Magnetic moments of BaSrGd4O8 (Pmc21)

The starting structure is Materials Project mp-1228688.

VASP relaxed the atoms and the lattice in PBE+U, with PBE PAW potentials (O, Sr_sv, Ba_sv_GW, Gd), a 520 eV cutoff, Gaussian smearing of 0.05 eV, U = 6 eV on Gd f and 7×2×2 k-points along the computed cell's own vectors. The spins are collinear and spin–orbit coupling is left out, so no moment has an orbital part. An atom's moment is the part within a sphere round it, so the atoms' moments needn't add up to the cell's. In a test, a search of spin orders like the one below ended with antiparallel spins for three in four known antiferromagnets, and with parallel ones for seven in eight ferromagnets.

Computing times, on virtual CPUs of a shared Intel Xeon server
Method | k-points | Work | Runs | Total CPU time
PBE+U (VASP) | 7×2×2 | 1 cell of 28 atoms, relaxed | 6 | 66 h
A total includes any relaxation, mostly from another method's geometry, and further runs for band edges, spin states, other properties or references, whose cells and meshes can differ.

The PBE+U formation energy is against the pure elements, each relaxed by the same method. It includes the fitted corrections of Wang et al. (2021) that the Materials Project uses: −0.687 eV for each O. In a test on known compounds, such values lay typically 0.05 eV per atom from measured enthalpies, and over 0.18 in one case of ten. It doesn't show whether the crystal is stable against other compounds.

The crystal is orthorhombic, Pmc21 (No. 26), with a = 3.513 Å, b = 12.282 Å, c = 10.430 Å. These and the sites are of the conventional cell, and the computed one has 28 atoms.

Element | Site | Position | Spin moment in PBE+U (μB)
O | 2b | 1/2, 0.0737, 0.2887 | 0.01
O | 2a | 0, 0.5844, 0.2106 | −0.01
O | 2b | 1/2, 0.2274, 0.8746 | 0.01
O | 2a | 0, 0.2672, 0.1204 | −0.01
O | 2b | 1/2, 0.1685, 0.5774 | 0.00
O | 2a | 0, 0.3217, 0.4300 | 0.00
O | 2b | 1/2, 0.5329, 0.4828 | 0.02
O | 2a | 0, 0.0354, 0.0116 | −0.01
Sr | 2a | 0, 0.1032, 0.7548 | 0.00
Ba | 2b | 1/2, 0.3987, 0.2477 | 0.00
Gd | 2b | 1/2, 0.6424, 0.0781 | 6.84
Gd | 2a | 0, 0.1340, 0.4243 | −6.84
Gd | 2b | 1/2, 0.1368, 0.0766 | 6.84
Gd | 2a | 0, 0.6414, 0.4222 | −6.84

Net spin moment of the 28-atom cell: PBE+U gives 0.00 μB
Formation energy: PBE+U gives −3.617 eV/atom
Volume: PBE+U gives 16.07 Å³ per atom

In PBE+U the state given has antiparallel spins that cancel, and a gap at the computed k-points. Its spins started with sizes of 7 μB on Gd. The crystal was first relaxed from a start with parallel spins, and two other patterns of signs were then tried at that geometry. The lower lay 1 meV per atom of Gd below the first state, so it was relaxed in its turn and is the one given. The first had parallel spins, with a net moment of 56.00 μB for this cell. So small a difference leaves the true order open. The relaxation kept the symmetry of the atoms and their starting spins. Any distortions of under 0.02 Å were then averaged out.